Monoclinic Cd2Sb2O7 from first principles

Cd2Sb2O7 was derived from Mn2V2O7 (C2/m) by replacing Mn by Cd, then replacing V by Sb.

How was it computed?
We optimised the atoms and lattice with plane-wave PBE, keeping the symmetry. We then ran the hybrid HSE06 on the result. For comparison we relaxed it with the machine-learned potential PET-MAD-S 1.6.

Computing times, on virtual CPUs of a shared Intel Xeon (Granite Rapids) server
Method | k-points | One run
PBE | 6×6×6 | 2.6 min on 1 CPU
r2SCAN | 6×6×6 | 3 min on 1 CPU
HSE06 | 3×3×4 | 3.1 min on 2 CPUs
PET-MAD-S 1.6 | n/a | under 1 s on 1 CPU
One run is the wall time to compute the 11-atom cell from scratch, at fixed geometry with those k-points, plus any analysis of its bands, orbitals and charges, which differs between methods.

The HSE06 k-mesh misses a band edge, which was reached by a step of 0.13 eV along the PBE bands. In PBE, the valence edge lies off the points of symmetry and was only roughly located, which at times puts the hole mass 10% or more off.

Where are the atoms?
data_Cd2Sb2O7
_symmetry_space_group_name_H-M 'C2/m'
_symmetry_Int_Tables_number 12
_cell_length_a 6.67
_cell_length_b 9.927
_cell_length_c 5.477
_cell_angle_alpha 90
_cell_angle_beta 97.93
_cell_angle_gamma 90
loop_
_atom_site_label
_atom_site_fract_x
_atom_site_fract_y
_atom_site_fract_z
O1 0 0 0
O2 0.4271 0 0.211
O3 0.2635 0.3349 0.2936
Sb1 0.7374 0 0.1152
Cd1 0 0.2998 0.5

Cd has 6 O at 2.24 to 2.55 Å; Sb has 5 O at 1.90 to 2.20 Å.

What is known of its stability?
At 0 K, PBE finds no imaginary vibration at the zone centre.

What does the calculation predict?
Property | Method and value
Band gap (eV) | PBE gives 0.86, HSE06 gives 2.42
Formation energy (eV/atom) | PBE gives −1.179
Volume per atom (Å³) | PBE gives 16.32, PET-MAD-S 1.6 gives 15.60
Bulk modulus (GPa) | PBE gives 76, PET-MAD-S 1.6 gives 92
Harmonic-mean electron mass (m_e) | PBE gives 0.250
Harmonic-mean hole mass (m_e) | PBE gives 2.14

In PBE the gap is indirect; the valence edge is mainly O p.

What has been measured?
A sample of this composition has been made, with a cell that fits Fd-3m (quoted by Mouta et al., 2013).